Computed properties of Zn4SnGeO8 (C2/m)

This crystal was modelled from Zn2SiO4 (Imma) by replacing Si by Ge, then replacing 50% of the Ge by Sn in an ordered pattern.

Method
The DFT code relaxed the cell in HSE06, with the DFT code's soft PAW datasets, plane waves to 420 eV, Gaussian smearing of 0.02 eV. That geometry also served for the hybrid DD-r2SCANH+SOC. A copy was also relaxed with r2SCAN.

Computing times, on virtual CPUs of a shared AMD EPYC server
Method | k-points | One run
HSE06 | 4×4×4 | 97 s on 6 CPUs
r2SCAN | 4×4×4 | 2.5 min on 1 CPU
r2SCAN+D3(BJ) | 4×4×4 | 57 s on 2 CPUs
DD-r2SCANH+SOC | 2×2×2 | 4.1 min on 6 CPUs
One run is the wall time to compute the 28-atom cell from scratch, at fixed geometry with those k-points, plus any analysis of its bands, orbitals and charges, which differs between methods. One run of DD-r2SCANH+SOC leaves out the run for its permittivity.

DD-r2SCANH is a dielectric-dependent global hybrid on r2SCAN, whose share of exact exchange is 1/ε∞. By the cell's electronic permittivity in r2SCAN, 1/ε∞ is 22.9%.

Structure
data_Zn4SnGeO8
_symmetry_space_group_name_H-M 'C2/m'
_symmetry_Int_Tables_number 12
_cell_length_a 14.846
_cell_length_b 5.967
_cell_length_c 8.612
_cell_angle_alpha 90
_cell_angle_beta 125.1
_cell_angle_gamma 90
loop_
_atom_site_label
_atom_site_fract_x
_atom_site_fract_y
_atom_site_fract_z
O1 0.2623 0 0.5255
O2 0.2496 0 0.0272
O3 0.0104 0 0.7725
O4 0.4999 0 0.2431
O5 0.3785 0.2372 0.3719
O6 0.125 0.2523 0.1332
Sn1 0.1176 0 0.4915
Ge1 0.6147 0 0.2333
Zn1 0 0 0
Zn2 0 0.5 0.5
Zn3 0.2526 0 0.2682
Zn4 0.368 0.2467 0.1132

Stability
At 0 K, PBEsol in a DFT program finds no imaginary vibration at the zone centre.

Properties
Method | Band gap (eV) | Formation energy (eV/atom) | Volume per atom (Å³) | Harmonic-mean electron mass (m_e)
HSE06 | 2.32 | −1.519 | 11.14 | n/a
r2SCAN | 1.08 | −1.644 | 11.09 | 0.246
DD-r2SCANH+SOC | 3.22 | n/a | n/a | n/a

In HSE06 the gap is indirect.